Tetragonal Ti2Au2AlTl from first principles

Ti2Au2AlTl was modelled from TiAuAl (F-43m) by replacing 50% of the Al by Tl in an ordered pattern.

We optimised the atoms and lattice with plane-wave HSE06 in our DFT code, keeping the symmetry. We then ran RPA@r2SCAN (VASP) on the result. For comparison we relaxed it with r2SCAN (our DFT code) and the hybrid HSEsol+SOC (our DFT code).

Computing times, on virtual CPUs of a shared AMD EPYC server
Method | k-points | One run
HSE06 (our DFT code) | 6×6×4 | 98 s on 2 CPUs
r2SCAN (our DFT code) | 6×6×4 | 38 s on 1 CPU
r2SCAN+rVV10 (VASP) | 6×6×4 | not given
MS1 (VASP) | 6×6×4 | not given
HSEsol+SOC (our DFT code) | 4×4×3 | 4.1 min on 2 CPUs
RPA@r2SCAN (VASP) | n/a | not given
PBEsol+DMFT (w2dynamics) | 10×10×6 | not given
One run is the wall time to compute the 6-atom cell from scratch, at fixed geometry with those k-points, plus any analysis of its bands, orbitals and charges, which differs between methods. Semilocal runs correct the energies, forces and stresses of HSEsol+SOC (our DFT code) for a coarse k-mesh, and a single run's time leaves them out. The RPA's time for a cell covers about twenty starts of its program, on the primitive cell and several k-meshes, which count as one run. DMFT's k-points and times are for primitive cells, which can have fewer atoms, and one run covers its bands and all the iterations of its loop.

The RPA's numerical error is about 5 meV per atom in a crystal with a clear gap and 15 in one without, or at times three times that, so it doesn't resolve smaller differences. HSEsol is HSE06's screened hybrid on PBEsol in place of PBE.

Band gap (eV): HSE06 gives 0.77, r2SCAN gives 0.58, HSEsol+SOC gives 0.73
Formation energy (eV/atom): HSE06 gives −0.254, r2SCAN gives −0.317, RPA@r2SCAN gives −0.239
Volume per atom (Å³): HSE06 gives 19.78, r2SCAN gives 19.94, HSEsol+SOC gives 19.17
Bulk modulus (GPa): HSE06 gives 124, r2SCAN gives 121, HSEsol+SOC gives 137
Harmonic-mean electron mass (m_e): HSEsol+SOC gives 0.638
Harmonic-mean hole mass (m_e): r2SCAN gives 0.93, HSEsol+SOC gives 1.06
Shear modulus (GPa): HSE06 gives 50, r2SCAN gives 48, HSEsol+SOC gives 55
Debye temperature from elasticity (K): HSE06 gives 274, r2SCAN gives 269, HSEsol+SOC gives 286

Dynamical mean-field theory (PBEsol+DMFT in w2dynamics; U = 3.7 eV and J = 0.57 eV on Ti d) describes the paramagnet at 600 K. Such results depend on U and J, and a gap is typically 0.6 eV off. The paramagnet is an insulator, whose states are 59% Ti d just below the gap and 88% just above. It has a gap of about 0.5 eV and no large unscreened d moment.

At 0 K, PBEsol in the program VASP finds no imaginary vibration at the zone centre.

{"space_group": "P-4m2 (No. 115)", "abc_angstrom": [4.372, 4.372, 6.208], "angles": [90, 90, 90], "sites": [["Al", "1d", 0, 0, 0.5], ["Tl", "1b", 0.5, 0.5, 0], ["Ti", "1a", 0, 0, 0], ["Ti", "1c", 0.5, 0.5, 0.5], ["Au", "2g", 0.5, 0, 0.2713]]}